TaNb3Ni4 (I4mm)

TaNb3Ni4 was modelled from TaNi (P4/nmm) by replacing 75% of the Ta by Nb in an ordered pattern.

Structure relaxed by r2SCAN in our DFT code. Also run on that structure: LDA (VASP). Relaxed separately: PBEsol (our DFT code) and the machine-learned potential MACE-MPA-0.

Computing times, on virtual CPUs of a shared AMD EPYC server
Method | k-points | One run
r2SCAN (our DFT code) | 9×9×9 | 96 s on 1 CPU
PBEsol (our DFT code) | 9×9×9 | 61 s on 1 CPU
LDA (VASP) | 9×9×9 | not given
MACE-MPA-0 | n/a | under 1 s on 1 CPU
One run is the wall time to compute the 8-atom cell from scratch, at fixed geometry with those k-points, plus any analysis of its bands, orbitals and charges, which differs between methods.

The properties listed below are for a state with no moment on Ni. The density of states is a broadened average over interpolated bands, and can be 20% or more from the value at the Fermi level itself.

The crystal is tetragonal (I4mm). Its primitive cell in POSCAR format:
TaNb3Ni4
1.0
-3.1523 3.1523 0
-3.1523 -3.1523 0
3.1523 0 5.7773
Ni Nb Ta
4 3 1
Direct
0.0582 0.0582 0.6164
0.5582 0.5582 0.6164
0.4427 0.9427 0.3854
0.9419 0.4419 0.3838
0.8301 0.8301 0.1602
0.3301 0.3301 0.1602
0.1698 0.6698 0.8397
0.6688 0.1688 0.8377

At 0 K, PBEsol finds no imaginary vibration at the zone centre, though MACE-MPA-0 finds it unstable, with imaginary vibration in a supercell of 64 atoms (down to 31i cm⁻¹).

Property | r2SCAN | PBEsol | MACE-MPA-0 | LDA
Formation energy (eV/atom) | −0.162 | −0.182 | −0.159 | n/a
Volume per atom (Å³) | 14.35 | 14.11 | 14.53 | n/a
Bulk modulus (GPa) | 210 | 215 | 150 | n/a
Density of states within 0.4 eV of E_F (states/eV per atom) | 0.62 | 0.68 | n/a | 0.70
Shear modulus (GPa) | 72 | 65 | 52 | n/a
Debye temperature from elasticity (K) | 368 | 349 | 314 | n/a

It has no band gap in r2SCAN, and the states at the Fermi level are mainly Nb d and Ni d.